Crystal record: LiTlBr2 (P4/mmm)

The starting structure is that of TlBr (Pm-3m), with 1/2 of the Tl replaced by Li in one ordered arrangement.

Method
The geometry is from PBE (VASP, 520 eV cutoff) under symmetry constraints. Single-point runs followed with the hybrid HSE06@PBE (GPAW).

Computing times, on virtual CPUs of a shared server
Method | k-points | One run
PBE (VASP) | 7×7×1 | not given
LAK (VASP) | 7×7×1 | not given
HSE06@PBE (GPAW) | 4×4×1 | 88 s on 4 CPUs
One run is the wall time to compute the 12-atom cell from scratch, at fixed geometry with those k-points, plus any analysis of its bands, orbitals and charges, which differs between methods.

A machine-learned potential finds that this structure, once disturbed, distorts and gains at least 157 meV per atom. The HSE06@PBE k-mesh misses a band edge, which was reached by a step of 0.17 eV along the PBE bands. Spin-orbit coupling is left out of the properties listed below, though the crystal holds Tl. The formation energy's elemental references include the Br2 molecule.

Structure
The crystal is tetragonal (P4/mmm). Its primitive cell in JSON:
{"lattice_angstrom": [[3.7613, 0.0, 0.0], [0.0, 3.7613, 0.0], [0.0, 0.0, 23.5003]], "species": ["Li", "Li", "Li", "Br", "Br", "Br", "Br", "Br", "Br", "Tl", "Tl", "Tl"], "fractional": [[0.0, 0.0, 0.3476], [0.0, 0.0, 0.5], [0.0, 0.0, 0.6524], [0.5, 0.5, 0.9088], [0.5, 0.5, 0.0912], [0.5, 0.5, 0.2754], [0.5, 0.5, 0.4245], [0.5, 0.5, 0.5755], [0.5, 0.5, 0.7246], [0.0, 0.0, 0.8175], [0.0, 0.0, 0.0], [0.0, 0.0, 0.1825]]}

Properties
Property | Method and value
Band gap (eV) | PBE gives 1.90, HSE06@PBE gives 2.46
Formation energy (eV/atom) | PBE gives −1.083
Volume per atom (Å³) | PBE gives 27.71
Harmonic-mean electron mass (m_e) | PBE gives 0.370

In PBE the gap is indirect; the valence edge is mainly Br p and Tl s; the conduction edge is mainly Tl p and Br p. The machine-learned potential PET-OMAD-S disagrees on the volume per atom, giving 25.55 Å³.

Stability
At 0 K, the machine-learned potential PET-OMAD-S finds it unstable, with imaginary vibration at the zone centre (down to 160i cm⁻¹).